Relaxed structures: TiCoAl

A uniaxial stress strained TiCoAl along [001]. Positive strain is tensile. The atoms and the rest of the lattice relaxed, so that the only stress is the imposed one.

TiCoAl (I4mm), relaxed in AM05 (VASP):
{"group": "I4mm", "cell": {"a": 2.816, "c": 10.002}, "sites": [["Al", "2a", 0, 0, 0.6482], ["Co", "2a", 0, 0, 0.0019], ["Ti", "2a", 0, 0, 0.3499]]}

TiCoAl (I4mm), relaxed in MS1 (VASP):
{"group": "I4mm", "cell": {"a": 2.806, "c": 10.255}, "sites": [["Al", "2a", 0, 0, 0.6476], ["Co", "2a", 0, 0, 0.004], ["Ti", "2a", 0, 0, 0.3484]]}

TiCoAl (I4mm), relaxed in HISS (our DFT code):
{"group": "I4mm", "cell": {"a": 2.78, "c": 10.196}, "sites": [["Al", "2a", 0, 0, 0.6467], ["Co", "2a", 0, 0, 0.0047], ["Ti", "2a", 0, 0, 0.3485]]}

TiCoAl (I4mm), relaxed in HSE06 (our DFT code):
{"group": "I4mm", "cell": {"a": 2.785, "c": 10.263}, "sites": [["Al", "2a", 0, 0, 0.6472], ["Co", "2a", 0, 0, 0.0044], ["Ti", "2a", 0, 0, 0.3484]]}

TiCoAl (I4mm), relaxed in LDA (CP2K):
{"group": "I4mm", "cell": {"a": 2.784, "c": 9.91}, "sites": [["Al", "2a", 0, 0, 0.6477], ["Co", "2a", 0, 0, 0.0026], ["Ti", "2a", 0, 0, 0.3497]]}

TiCoAl (I4mm), -0.5% uniaxial strain along [001], relaxed in r2SCAN (our DFT code):
{"group": "I4mm", "cell": {"a": 2.825, "c": 10.062}, "sites": [["Al", "2a", 0, 0, 0.6476], ["Co", "2a", 0, 0, 0.0033], ["Ti", "2a", 0, 0, 0.3491]]}

TiCoAl (I4mm), -0.5% uniaxial strain along [001], relaxed in PBEsol (our DFT code):
{"group": "I4mm", "cell": {"a": 2.82, "c": 9.986}, "sites": [["Al", "2a", 0, 0, 0.648], ["Co", "2a", 0, 0, 0.0022], ["Ti", "2a", 0, 0, 0.3498]]}

TiCoAl (I4mm), -0.5% uniaxial strain along [001], relaxed in r2SCAN+rVV10 (our DFT code):
{"group": "I4mm", "cell": {"a": 2.819, "c": 10.04}, "sites": [["Al", "2a", 0, 0, 0.6477], ["Co", "2a", 0, 0, 0.0033], ["Ti", "2a", 0, 0, 0.349]]}

TiCoAl (I4mm), -0.5% uniaxial strain along [001], relaxed in MS1 (VASP):
{"group": "I4mm", "cell": {"a": 2.811, "c": 10.203}, "sites": [["Al", "2a", 0, 0, 0.6477], ["Co", "2a", 0, 0, 0.004], ["Ti", "2a", 0, 0, 0.3483]]}

TiCoAl (I4mm), -0.5% uniaxial strain along [001], relaxed in HISS (our DFT code):
{"group": "I4mm", "cell": {"a": 2.784, "c": 10.147}, "sites": [["Al", "2a", 0, 0, 0.6469], ["Co", "2a", 0, 0, 0.0048], ["Ti", "2a", 0, 0, 0.3483]]}

TiCoAl (I4mm), -0.5% uniaxial strain along [001], relaxed in HSE06 (our DFT code):
{"group": "I4mm", "cell": {"a": 2.79, "c": 10.211}, "sites": [["Al", "2a", 0, 0, 0.6474], ["Co", "2a", 0, 0, 0.0044], ["Ti", "2a", 0, 0, 0.3482]]}

TiCoAl (I4mm), -0.5% uniaxial strain along [001], relaxed in LDA (CP2K):
{"group": "I4mm", "cell": {"a": 2.789, "c": 9.861}, "sites": [["Al", "2a", 0, 0, 0.6478], ["Co", "2a", 0, 0, 0.0027], ["Ti", "2a", 0, 0, 0.3495]]}

TiCoAl (I4mm), -1% uniaxial strain along [001], relaxed in r2SCAN (our DFT code):
{"group": "I4mm", "cell": {"a": 2.831, "c": 10.011}, "sites": [["Al", "2a", 0, 0, 0.6478], ["Co", "2a", 0, 0, 0.0033], ["Ti", "2a", 0, 0, 0.349]]}

TiCoAl (I4mm), -1% uniaxial strain along [001], relaxed in PBEsol (our DFT code):
{"group": "I4mm", "cell": {"a": 2.826, "c": 9.936}, "sites": [["Al", "2a", 0, 0, 0.6482], ["Co", "2a", 0, 0, 0.0022], ["Ti", "2a", 0, 0, 0.3496]]}

TiCoAl (I4mm), -1% uniaxial strain along [001], relaxed in r2SCAN+rVV10 (our DFT code):
{"group": "I4mm", "cell": {"a": 2.824, "c": 9.99}, "sites": [["Al", "2a", 0, 0, 0.6479], ["Co", "2a", 0, 0, 0.0033], ["Ti", "2a", 0, 0, 0.3489]]}

TiCoAl (I4mm), -1% uniaxial strain along [001], relaxed in MS1 (VASP):
{"group": "I4mm", "cell": {"a": 2.816, "c": 10.152}, "sites": [["Al", "2a", 0, 0, 0.6479], ["Co", "2a", 0, 0, 0.0039], ["Ti", "2a", 0, 0, 0.3482]]}

TiCoAl (I4mm), -1% uniaxial strain along [001], relaxed in HISS (our DFT code):
{"group": "I4mm", "cell": {"a": 2.788, "c": 10.096}, "sites": [["Al", "2a", 0, 0, 0.6471], ["Co", "2a", 0, 0, 0.0048], ["Ti", "2a", 0, 0, 0.348]]}

TiCoAl (I4mm), -1% uniaxial strain along [001], relaxed in HSE06 (our DFT code):
{"group": "I4mm", "cell": {"a": 2.794, "c": 10.16}, "sites": [["Al", "2a", 0, 0, 0.6476], ["Co", "2a", 0, 0, 0.0044], ["Ti", "2a", 0, 0, 0.3479]]}

TiCoAl (I4mm), -1% uniaxial strain along [001], relaxed in LDA (CP2K):
{"group": "I4mm", "cell": {"a": 2.794, "c": 9.811}, "sites": [["Al", "2a", 0, 0, 0.648], ["Co", "2a", 0, 0, 0.0027], ["Ti", "2a", 0, 0, 0.3493]]}

TiCoAl (I4mm), -1.5% uniaxial strain along [001], relaxed in r2SCAN (our DFT code):
{"group": "I4mm", "cell": {"a": 2.836, "c": 9.961}, "sites": [["Al", "2a", 0, 0, 0.6479], ["Co", "2a", 0, 0, 0.0033], ["Ti", "2a", 0, 0, 0.3488]]}

TiCoAl (I4mm), -1.5% uniaxial strain along [001], relaxed in PBEsol (our DFT code):
{"group": "I4mm", "cell": {"a": 2.831, "c": 9.886}, "sites": [["Al", "2a", 0, 0, 0.6484], ["Co", "2a", 0, 0, 0.0022], ["Ti", "2a", 0, 0, 0.3494]]}

TiCoAl (I4mm), -1.5% uniaxial strain along [001], relaxed in AM05 (VASP):
{"group": "I4mm", "cell": {"a": 2.832, "c": 9.852}, "sites": [["Al", "2a", 0, 0, 0.6486], ["Co", "2a", 0, 0, 0.002], ["Ti", "2a", 0, 0, 0.3494]]}

TiCoAl (I4mm), -1.5% uniaxial strain along [001], relaxed in r2SCAN+rVV10 (our DFT code):
{"group": "I4mm", "cell": {"a": 2.829, "c": 9.939}, "sites": [["Al", "2a", 0, 0, 0.648], ["Co", "2a", 0, 0, 0.0033], ["Ti", "2a", 0, 0, 0.3487]]}

TiCoAl (I4mm), -1.5% uniaxial strain along [001], relaxed in MS1 (VASP):
{"group": "I4mm", "cell": {"a": 2.821, "c": 10.101}, "sites": [["Al", "2a", 0, 0, 0.648], ["Co", "2a", 0, 0, 0.0039], ["Ti", "2a", 0, 0, 0.3481]]}

TiCoAl (I4mm), -1.5% uniaxial strain along [001], relaxed in HISS (our DFT code):
{"group": "I4mm", "cell": {"a": 2.792, "c": 10.045}, "sites": [["Al", "2a", 0, 0, 0.6473], ["Co", "2a", 0, 0, 0.0049], ["Ti", "2a", 0, 0, 0.3478]]}

TiCoAl (I4mm), -1.5% uniaxial strain along [001], relaxed in HSE06 (our DFT code):
{"group": "I4mm", "cell": {"a": 2.799, "c": 10.109}, "sites": [["Al", "2a", 0, 0, 0.6479], ["Co", "2a", 0, 0, 0.0045], ["Ti", "2a", 0, 0, 0.3477]]}

TiCoAl (I4mm), -1.5% uniaxial strain along [001], relaxed in LDA (CP2K):
{"group": "I4mm", "cell": {"a": 2.799, "c": 9.761}, "sites": [["Al", "2a", 0, 0, 0.6482], ["Co", "2a", 0, 0, 0.0027], ["Ti", "2a", 0, 0, 0.3491]]}

TiCoAl (I4mm), -1.5% uniaxial strain along [001], other dimensions held, relaxed in r2SCAN (our DFT code):
{"group": "I4mm", "cell": {"a": 2.82, "c": 9.961}, "sites": [["Al", "2a", 0, 0, 0.6479], ["Co", "2a", 0, 0, 0.0034], ["Ti", "2a", 0, 0, 0.3486]]}

TiCoAl (I4mm), -1.5% uniaxial strain along [001], other dimensions held, relaxed in PBEsol (our DFT code):
{"group": "I4mm", "cell": {"a": 2.815, "c": 9.886}, "sites": [["Al", "2a", 0, 0, 0.6484], ["Co", "2a", 0, 0, 0.0024], ["Ti", "2a", 0, 0, 0.3492]]}

TiCoAl (I4mm), -1.5% uniaxial strain along [001], other dimensions held, relaxed in r2SCAN+rVV10 (our DFT code):
{"group": "I4mm", "cell": {"a": 2.814, "c": 9.939}, "sites": [["Al", "2a", 0, 0, 0.648], ["Co", "2a", 0, 0, 0.0034], ["Ti", "2a", 0, 0, 0.3486]]}

TiCoAl (I4mm), -1.5% uniaxial strain along [001], other dimensions held, relaxed in MS1 (VASP):
{"group": "I4mm", "cell": {"a": 2.806, "c": 10.101}, "sites": [["Al", "2a", 0, 0, 0.6481], ["Co", "2a", 0, 0, 0.004], ["Ti", "2a", 0, 0, 0.3479]]}

TiCoAl (I4mm), -1.5% uniaxial strain along [001], other dimensions held, relaxed in HISS (our DFT code):
{"group": "I4mm", "cell": {"a": 2.78, "c": 10.045}, "sites": [["Al", "2a", 0, 0, 0.6473], ["Co", "2a", 0, 0, 0.005], ["Ti", "2a", 0, 0, 0.3477]]}

TiCoAl (I4mm), -1.5% uniaxial strain along [001], other dimensions held, relaxed in HSE06 (our DFT code):
{"group": "I4mm", "cell": {"a": 2.785, "c": 10.109}, "sites": [["Al", "2a", 0, 0, 0.6478], ["Co", "2a", 0, 0, 0.0045], ["Ti", "2a", 0, 0, 0.3476]]}

TiCoAl (I4mm), -1.5% uniaxial strain along [001], other dimensions held, relaxed in LDA (CP2K):
{"group": "I4mm", "cell": {"a": 2.784, "c": 9.761}, "sites": [["Al", "2a", 0, 0, 0.6482], ["Co", "2a", 0, 0, 0.0029], ["Ti", "2a", 0, 0, 0.3489]]}
